Relaxed structures: Cu2CdSnS4

In Cu2CdSnS4, one Sn atom in 4 was replaced by Er or Lu. All runs used one cell of 32 atoms, in which the atoms and the lattice relaxed.

Cu2CdSnS4 (I-42m), relaxed in PBEsol (our DFT code):
{"group": "I-42m", "cell": {"a": 5.534, "c": 10.815}, "sites": [["Cd", "2a", 0, 0, 0], ["Cu", "4d", 0, 0.5, 0.25], ["S", "8i", 0.2438, 0.2438, 0.6416], ["Sn", "2b", 0, 0, 0.5]]}

Er substituting for Sn in Cu2CdSnS4 (I-42m), 1 in 4, spin-polarized, relaxed in PBEsol (our DFT code):
{"group": "I-4m2", "cell": {"a": 7.802, "c": 21.938}, "sites": [["Cd", "4e", 0, 0, 0.2444], ["Cd", "4f", 0, 0.5, 0.0035], ["Cu", "16j", 0.2455, 0.2477, 0.3745], ["Er", "2a", 0, 0, 0], ["S", "8i", 0, 0.245, 0.5701], ["S", "8i", 0, 0.2492, 0.3172], ["S", "8i", 0, 0.2531, 0.075], ["S", "8i", 0, 0.2612, 0.8226], ["Sn", "2b", 0, 0, 0.5], ["Sn", "2c", 0, 0.5, 0.25], ["Sn", "2d", 0, 0.5, 0.75]]}

Er substituting for Sn in Cu2CdSnS4 (I-42m), 1 in 4, spin-polarized, relaxed in r2SCAN (our DFT code):
{"group": "I-4m2", "cell": {"a": 7.896, "c": 21.977}, "sites": [["Cd", "4e", 0, 0, 0.2445], ["Cd", "4f", 0, 0.5, 0.0032], ["Cu", "16j", 0.2458, 0.2481, 0.3747], ["Er", "2a", 0, 0, 0], ["S", "8i", 0, 0.2423, 0.5693], ["S", "8i", 0, 0.2519, 0.074], ["S", "8i", 0, 0.252, 0.3163], ["S", "8i", 0, 0.2631, 0.8216], ["Sn", "2b", 0, 0, 0.5], ["Sn", "2c", 0, 0.5, 0.25], ["Sn", "2d", 0, 0.5, 0.75]]}

Lu substituting for Sn in Cu2CdSnS4 (I-42m), 1 in 4, relaxed in PBEsol (our DFT code):
{"group": "I-4m2", "cell": {"a": 7.806, "c": 21.839}, "sites": [["Cd", "4e", 0, 0, 0.246], ["Cd", "4f", 0, 0.5, 0.0023], ["Cu", "16j", 0.247, 0.2487, 0.3749], ["Lu", "2a", 0, 0, 0], ["S", "8i", 0, 0.2444, 0.5705], ["S", "8i", 0, 0.2501, 0.0729], ["S", "8i", 0, 0.2512, 0.3182], ["S", "8i", 0, 0.2596, 0.8222], ["Sn", "2b", 0, 0, 0.5], ["Sn", "2c", 0, 0.5, 0.25], ["Sn", "2d", 0, 0.5, 0.75]]}

Lu substituting for Sn in Cu2CdSnS4 (I-42m), 1 in 4, relaxed in r2SCAN (our DFT code):
{"group": "I-4m2", "cell": {"a": 7.891, "c": 21.938}, "sites": [["Cd", "4e", 0, 0, 0.2457], ["Cd", "4f", 0, 0.5, 0.0027], ["Cu", "16j", 0.2467, 0.2488, 0.3751], ["Lu", "2a", 0, 0, 0], ["S", "8i", 0, 0.2421, 0.5695], ["S", "8i", 0, 0.2491, 0.0725], ["S", "8i", 0, 0.2532, 0.3171], ["S", "8i", 0, 0.2621, 0.8213], ["Sn", "2b", 0, 0, 0.5], ["Sn", "2c", 0, 0.5, 0.25], ["Sn", "2d", 0, 0.5, 0.75]]}

Lu substituting for Sn in Cu2CdSnS4 (I-42m), 1 in 4, relaxed in AM05 (SIESTA):
{"group": "I-4m2", "cell": {"a": 7.851, "c": 21.882}, "sites": [["Cd", "4e", 0, 0, 0.2463], ["Cd", "4f", 0, 0.5, 0.0025], ["Cu", "16j", 0.2471, 0.2492, 0.375], ["Lu", "2a", 0, 0, 0], ["S", "8i", 0, 0.2458, 0.5706], ["S", "8i", 0, 0.2498, 0.0726], ["S", "8i", 0, 0.2502, 0.3186], ["S", "8i", 0, 0.2581, 0.8223], ["Sn", "2b", 0, 0, 0.5], ["Sn", "2c", 0, 0.5, 0.25], ["Sn", "2d", 0, 0.5, 0.75]]}
